Relaxed structures: KLiTlAs

In KLiTlAs, every Tl atom was replaced by Ag, In, Au or Hg. Each began in the structure of KLiTlAs, and the atoms and the lattice relaxed within its symmetry.

KLiTlAs (R3m), relaxed in r2SCAN (VASP):
{"group": "R3m", "cell": {"a": 4.394, "c": 20.289}, "sites": [["As", "3a", 0, 0, 0.4542], ["K", "3a", 0, 0, 0.0044], ["Li", "3a", 0, 0, 0.7901], ["Tl", "3a", 0, 0, 0.2044]]}

KLiTlAs (R3m), relaxed in LDA (VASP):
{"group": "R3m", "cell": {"a": 4.318, "c": 19.483}, "sites": [["As", "3a", 0, 0, 0.546], ["K", "3a", 0, 0, 0.9978], ["Li", "3a", 0, 0, 0.2084], ["Tl", "3a", 0, 0, 0.7947]]}

KLiTlAs (R3m), relaxed in mBEEF (VASP):
{"group": "R3m", "cell": {"a": 4.387, "c": 20.33}, "sites": [["As", "3a", 0, 0, 0.5464], ["K", "3a", 0, 0, 0.9961], ["Li", "3a", 0, 0, 0.2076], ["Tl", "3a", 0, 0, 0.7968]]}

KLiAgAs (R3m), relaxed in PBEsol (GPAW):
{"group": "R3m", "cell": {"a": 4.501, "c": 17.08}, "sites": [["Ag", "3a", 0, 0, 0.8262], ["As", "3a", 0, 0, 0.5026], ["K", "3a", 0, 0, 0.0184], ["Li", "3a", 0, 0, 0.1997]]}

KLiAgAs (R3m), relaxed in mBEEF (VASP):
{"group": "R3m", "cell": {"a": 4.5, "c": 17.316}, "sites": [["Ag", "3a", 0, 0, 0.1731], ["As", "3a", 0, 0, 0.4909], ["K", "3a", 0, 0, 0.9836], ["Li", "3a", 0, 0, 0.8055]]}

KLiInAs (R3m), relaxed in PBEsol (GPAW):
{"group": "R3m", "cell": {"a": 4.305, "c": 20.436}, "sites": [["As", "3a", 0, 0, 0.4576], ["In", "3a", 0, 0, 0.2025], ["K", "3a", 0, 0, 0.002], ["Li", "3a", 0, 0, 0.7909]]}

KLiInAs (R3m), relaxed in mBEEF (VASP):
{"group": "R3m", "cell": {"a": 4.301, "c": 20.909}, "sites": [["As", "3a", 0, 0, 0.4577], ["In", "3a", 0, 0, 0.2018], ["K", "3a", 0, 0, 0.0033], ["Li", "3a", 0, 0, 0.7902]]}

KLiAuAs (R3m), relaxed in PBEsol (GPAW):
{"group": "R3m", "cell": {"a": 4.486, "c": 17.216}, "sites": [["As", "3a", 0, 0, 0.493], ["Au", "3a", 0, 0, 0.8308], ["K", "3a", 0, 0, 0.0214], ["Li", "3a", 0, 0, 0.2017]]}

KLiAuAs (R3m), relaxed in mBEEF (VASP):
{"group": "R3m", "cell": {"a": 4.453, "c": 17.451}, "sites": [["As", "3a", 0, 0, 0.4955], ["Au", "3a", 0, 0, 0.8321], ["K", "3a", 0, 0, 0.0206], ["Li", "3a", 0, 0, 0.1987]]}

KLiHgAs (R3m), unstable to distortion according to a learned potential, relaxed in PBEsol (GPAW):
{"group": "R3m", "cell": {"a": 4.497, "c": 18.039}, "sites": [["As", "3a", 0, 0, 0.4585], ["Hg", "3a", 0, 0, 0.1961], ["K", "3a", 0, 0, 0.9944], ["Li", "3a", 0, 0, 0.8041]]}

KLiHgAs (R3m), unstable to distortion according to a learned potential, relaxed in LDA (VASP):
{"group": "R3m", "cell": {"a": 4.426, "c": 17.54}, "sites": [["As", "3a", 0, 0, 0.542], ["Hg", "3a", 0, 0, 0.8031], ["K", "3a", 0, 0, 0.0063], ["Li", "3a", 0, 0, 0.1955]]}

KLiHgAs (R3m), unstable to distortion according to a learned potential, relaxed in mBEEF (VASP):
{"group": "R3m", "cell": {"a": 4.484, "c": 18.442}, "sites": [["As", "3a", 0, 0, 0.4583], ["Hg", "3a", 0, 0, 0.1955], ["K", "3a", 0, 0, 0.9943], ["Li", "3a", 0, 0, 0.805]]}

KLiAuAs (R3m), held on the lattice of KLiTlAs, relaxed in r2SCAN (VASP):
{"group": "R3m", "cell": {"a": 4.395, "c": 20.284}, "sites": [["As", "3a", 0, 0, 0.5145], ["Au", "3a", 0, 0, 0.1701], ["K", "3a", 0, 0, 0.9661], ["Li", "3a", 0, 0, 0.8024]]}

KLiAuAs (R3m), held on the lattice of KLiTlAs, relaxed in PBEsol (GPAW):
{"group": "R3m", "cell": {"a": 4.386, "c": 19.927}, "sites": [["As", "3a", 0, 0, 0.5155], ["Au", "3a", 0, 0, 0.1705], ["K", "3a", 0, 0, 0.9677], ["Li", "3a", 0, 0, 0.7994]]}

KLiAuAs (R3m), held on the lattice of KLiTlAs, relaxed in mBEEF (VASP):
{"group": "R3m", "cell": {"a": 4.391, "c": 20.398}, "sites": [["As", "3a", 0, 0, 0.4856], ["Au", "3a", 0, 0, 0.8307], ["K", "3a", 0, 0, 0.0322], ["Li", "3a", 0, 0, 0.1984]]}
